Relaxed structures: Mg3IrCu2

In Mg3IrCu2, one Cu atom in 12 (site 3 of 3) was replaced by Fe or Ni. All runs used one cell of 36 atoms, in which the atoms and the lattice relaxed.

Mg3IrCu2 (P-3m1), relaxed in PBEsol:
{"group": "P-3m1", "cell": {"a": 4.375, "c": 10.752}, "sites": [["Cu", "1a", 0, 0, 0], ["Cu", "1b", 0, 0, 0.5], ["Cu", "2d", "1/3", "2/3", 0.3247], ["Ir", "2d", "1/3", "2/3", 0.8313], ["Mg", "2c", 0, 0, 0.2478], ["Mg", "2d", "1/3", "2/3", 0.0814], ["Mg", "2d", "1/3", "2/3", 0.5831]]}

Mg3IrCu2 (P-3m1), relaxed in r2SCAN+rVV10:
{"group": "P-3m1", "cell": {"a": 4.37, "c": 10.736}, "sites": [["Cu", "1a", 0, 0, 0], ["Cu", "1b", 0, 0, 0.5], ["Cu", "2d", "1/3", "2/3", 0.3256], ["Ir", "2d", "1/3", "2/3", 0.8318], ["Mg", "2c", 0, 0, 0.2479], ["Mg", "2d", "1/3", "2/3", 0.0818], ["Mg", "2d", "1/3", "2/3", 0.5833]]}

Mg3IrCu2 (P-3m1), relaxed in HSE06:
{"group": "P-3m1", "cell": {"a": 4.41, "c": 10.87}, "sites": [["Cu", "1a", 0, 0, 0], ["Cu", "1b", 0, 0, 0.5], ["Cu", "2d", "1/3", "2/3", 0.3229], ["Ir", "2d", "1/3", "2/3", 0.832], ["Mg", "2c", 0, 0, 0.2447], ["Mg", "2d", "1/3", "2/3", 0.0812], ["Mg", "2d", "1/3", "2/3", 0.5859]]}

Fe substituting for Cu (site 3 of 3) in Mg3IrCu2 (P-3m1), 1 in 12, spin-polarized, relaxed in r2SCAN:
{"group": "P31m", "cell": {"a": 7.604, "c": 10.825}, "sites": [["Cu", "2b", "1/3", "2/3", 0.6635], ["Cu", "3c", 0, 0.3376, 0.5012], ["Cu", "3c", 0, 0.3388, 0.9995], ["Cu", "3c", 0, 0.6724, 0.3244], ["Fe", "1a", 0, 0, 0.7038], ["Ir", "1a", 0, 0, 0.1819], ["Ir", "2b", "1/3", "2/3", 0.1626], ["Ir", "3c", 0, 0.6887, 0.8289], ["Mg", "1a", 0, 0, 0.4245], ["Mg", "1a", 0, 0, 0.9427], ["Mg", "2b", "1/3", "2/3", 0.4112], ["Mg", "2b", "1/3", "2/3", 0.9122], ["Mg", "3c", 0, 0.3382, 0.2471], ["Mg", "3c", 0, 0.3529, 0.7523], ["Mg", "3c", 0, 0.6687, 0.0816], ["Mg", "3c", 0, 0.6698, 0.581]]}

Fe substituting for Cu (site 3 of 3) in Mg3IrCu2 (P-3m1), 1 in 12, spin-polarized, relaxed in PBEsol:
{"group": "P31m", "cell": {"a": 7.583, "c": 10.786}, "sites": [["Cu", "2b", "1/3", "2/3", 0.338], ["Cu", "3c", 0, 0.326, 0.6757], ["Cu", "3c", 0, 0.6583, 0.4993], ["Cu", "3c", 0, 0.6592, 0.0009], ["Fe", "1a", 0, 0, 0.2914], ["Ir", "1a", 0, 0, 0.8147], ["Ir", "2b", "1/3", "2/3", 0.8383], ["Ir", "3c", 0, 0.3108, 0.1712], ["Mg", "1a", 0, 0, 0.0554], ["Mg", "1a", 0, 0, 0.5709], ["Mg", "2b", "1/3", "2/3", 0.0889], ["Mg", "2b", "1/3", "2/3", 0.5893], ["Mg", "3c", 0, 0.3264, 0.4187], ["Mg", "3c", 0, 0.3302, 0.9186], ["Mg", "3c", 0, 0.6475, 0.2489], ["Mg", "3c", 0, 0.6606, 0.7528]]}

Fe substituting for Cu (site 3 of 3) in Mg3IrCu2 (P-3m1), 1 in 12, spin-polarized, relaxed in r2SCAN+rVV10:
{"group": "P31m", "cell": {"a": 7.579, "c": 10.784}, "sites": [["Cu", "2b", "1/3", "2/3", 0.6638], ["Cu", "3c", 0, 0.337, 0.5012], ["Cu", "3c", 0, 0.3388, 0.9996], ["Cu", "3c", 0, 0.6722, 0.3245], ["Fe", "1a", 0, 0, 0.7028], ["Ir", "1a", 0, 0, 0.1815], ["Ir", "2b", "1/3", "2/3", 0.1626], ["Ir", "3c", 0, 0.6882, 0.829], ["Mg", "1a", 0, 0, 0.4246], ["Mg", "1a", 0, 0, 0.9422], ["Mg", "2b", "1/3", "2/3", 0.4116], ["Mg", "2b", "1/3", "2/3", 0.9122], ["Mg", "3c", 0, 0.3382, 0.2475], ["Mg", "3c", 0, 0.3527, 0.7521], ["Mg", "3c", 0, 0.6687, 0.0816], ["Mg", "3c", 0, 0.6694, 0.5807]]}

Fe substituting for Cu (site 3 of 3) in Mg3IrCu2 (P-3m1), 1 in 12, spin-polarized, relaxed in HSE06:
{"group": "P31m", "cell": {"a": 7.65, "c": 10.907}, "sites": [["Cu", "2b", "1/3", "2/3", 0.3313], ["Cu", "3c", 0, 0.3291, 0.6786], ["Cu", "3c", 0, 0.6626, 0.9999], ["Cu", "3c", 0, 0.6679, 0.4974], ["Fe", "1a", 0, 0, 0.3022], ["Ir", "1a", 0, 0, 0.8229], ["Ir", "2b", "1/3", "2/3", 0.8362], ["Ir", "3c", 0, 0.3151, 0.1706], ["Mg", "1a", 0, 0, 0.0622], ["Mg", "1a", 0, 0, 0.5816], ["Mg", "2b", "1/3", "2/3", 0.0858], ["Mg", "2b", "1/3", "2/3", 0.5895], ["Mg", "3c", 0, 0.3323, 0.9191], ["Mg", "3c", 0, 0.3342, 0.417], ["Mg", "3c", 0, 0.6497, 0.2439], ["Mg", "3c", 0, 0.6631, 0.7554]]}

Ni substituting for Cu (site 3 of 3) in Mg3IrCu2 (P-3m1), 1 in 12, relaxed in r2SCAN:
{"group": "P31m", "cell": {"a": 7.583, "c": 10.756}, "sites": [["Cu", "2b", "1/3", "2/3", 0.676], ["Cu", "3c", 0, 0.3303, 0.5024], ["Cu", "3c", 0, 0.3329, 0.9994], ["Cu", "3c", 0, 0.6641, 0.3253], ["Ir", "1a", 0, 0, 0.166], ["Ir", "2b", "1/3", "2/3", 0.1696], ["Ir", "3c", 0, 0.6627, 0.8319], ["Mg", "1a", 0, 0, 0.4164], ["Mg", "1a", 0, 0, 0.9126], ["Mg", "2b", "1/3", "2/3", 0.4179], ["Mg", "2b", "1/3", "2/3", 0.9193], ["Mg", "3c", 0, 0.3278, 0.7516], ["Mg", "3c", 0, 0.3319, 0.248], ["Mg", "3c", 0, 0.6663, 0.0815], ["Mg", "3c", 0, 0.668, 0.5844], ["Ni", "1a", 0, 0, 0.6659]]}

Ni substituting for Cu (site 3 of 3) in Mg3IrCu2 (P-3m1), 1 in 12, relaxed in PBEsol:
{"group": "P31m", "cell": {"a": 7.566, "c": 10.733}, "sites": [["Cu", "2b", "1/3", "2/3", 0.6775], ["Cu", "3c", 0, 0.3298, 0.5023], ["Cu", "3c", 0, 0.3324, 0.9994], ["Cu", "3c", 0, 0.6636, 0.3245], ["Ir", "1a", 0, 0, 0.1654], ["Ir", "2b", "1/3", "2/3", 0.1704], ["Ir", "3c", 0, 0.662, 0.8316], ["Mg", "1a", 0, 0, 0.4161], ["Mg", "1a", 0, 0, 0.912], ["Mg", "2b", "1/3", "2/3", 0.4188], ["Mg", "2b", "1/3", "2/3", 0.9201], ["Mg", "3c", 0, 0.3273, 0.7513], ["Mg", "3c", 0, 0.3315, 0.2483], ["Mg", "3c", 0, 0.666, 0.0812], ["Mg", "3c", 0, 0.6675, 0.5839], ["Ni", "1a", 0, 0, 0.6653]]}

Ni substituting for Cu (site 3 of 3) in Mg3IrCu2 (P-3m1), 1 in 12, relaxed in r2SCAN+rVV10:
{"group": "P31m", "cell": {"a": 7.558, "c": 10.718}, "sites": [["Cu", "2b", "1/3", "2/3", 0.3241], ["Cu", "3c", 0, 0.3357, 0.6747], ["Cu", "3c", 0, 0.667, 0.0005], ["Cu", "3c", 0, 0.6695, 0.4977], ["Ir", "1a", 0, 0, 0.834], ["Ir", "2b", "1/3", "2/3", 0.8306], ["Ir", "3c", 0, 0.3371, 0.1681], ["Mg", "1a", 0, 0, 0.0871], ["Mg", "1a", 0, 0, 0.5832], ["Mg", "2b", "1/3", "2/3", 0.0808], ["Mg", "2b", "1/3", "2/3", 0.582], ["Mg", "3c", 0, 0.332, 0.4159], ["Mg", "3c", 0, 0.3336, 0.9185], ["Mg", "3c", 0, 0.668, 0.7516], ["Mg", "3c", 0, 0.672, 0.2487], ["Ni", "1a", 0, 0, 0.3335]]}

Ni substituting for Cu (site 3 of 3) in Mg3IrCu2 (P-3m1), 1 in 12, relaxed in HSE06:
{"group": "P31m", "cell": {"a": 7.621, "c": 10.849}, "sites": [["Cu", "2b", "1/3", "2/3", 0.6781], ["Cu", "3c", 0, 0.3357, 0.3227], ["Cu", "3c", 0, 0.6666, 0.9992], ["Cu", "3c", 0, 0.6689, 0.503], ["Ir", "1a", 0, 0, 0.1663], ["Ir", "2b", "1/3", "2/3", 0.169], ["Ir", "3c", 0, 0.338, 0.8324], ["Mg", "1a", 0, 0, 0.4156], ["Mg", "1a", 0, 0, 0.9123], ["Mg", "2b", "1/3", "2/3", 0.4155], ["Mg", "2b", "1/3", "2/3", 0.9194], ["Mg", "3c", 0, 0.3303, 0.587], ["Mg", "3c", 0, 0.3333, 0.081], ["Mg", "3c", 0, 0.6679, 0.2454], ["Mg", "3c", 0, 0.6736, 0.7539], ["Ni", "1a", 0, 0, 0.6679]]}
